Relaxed structures: Co9S8

One point defect at a time was put into Co9S8: S vacancy (4-fold site); Co-on-S antisite (4-fold site). The perfect cell has 34 atoms. Its lattice was held, and the atoms relaxed.

A neutral S vacancy (4-fold site) in Co9S8 (I4/mmm), 34-atom cell, spin-polarized, relaxed in PBE (VASP):
{"group": "P-4m2", "cell": {"a": 6.922, "c": 9.789}, "sites": [["Co", "2g", 0, 0.5, 0.7504], ["Co", "4j", 0, 0.2461, 0.3715], ["Co", "4j", 0, 0.2576, 0.1194], ["Co", "4k", 0.2542, 0.5, 0.3684], ["Co", "4k", 0.296, 0.5, 0.0976], ["S", "1a", 0, 0, 0], ["S", "1c", 0.5, 0.5, 0.5], ["S", "1d", 0, 0, 0.5], ["S", "2g", 0, 0.5, 0.5052], ["S", "2g", 0, 0.5, 0.9822], ["S", "8l", 0.2428, 0.2651, 0.7573]]}

A neutral Co-on-S antisite (4-fold site) in Co9S8 (I4/mmm), 34-atom cell, spin-polarized, relaxed in PBE (VASP):
{"group": "P-4m2", "cell": {"a": 6.922, "c": 9.789}, "sites": [["Co", "1b", 0.5, 0.5, 0], ["Co", "2g", 0, 0.5, 0.7475], ["Co", "4j", 0, 0.2447, 0.1232], ["Co", "4j", 0, 0.2475, 0.3764], ["Co", "4k", 0.2426, 0.5, 0.1288], ["Co", "4k", 0.2531, 0.5, 0.3774], ["S", "1a", 0, 0, 0], ["S", "1c", 0.5, 0.5, 0.5], ["S", "1d", 0, 0, 0.5], ["S", "2g", 0, 0.5, 0.5112], ["S", "2g", 0, 0.5, 0.9863], ["S", "8l", 0.2374, 0.2618, 0.7486]]}
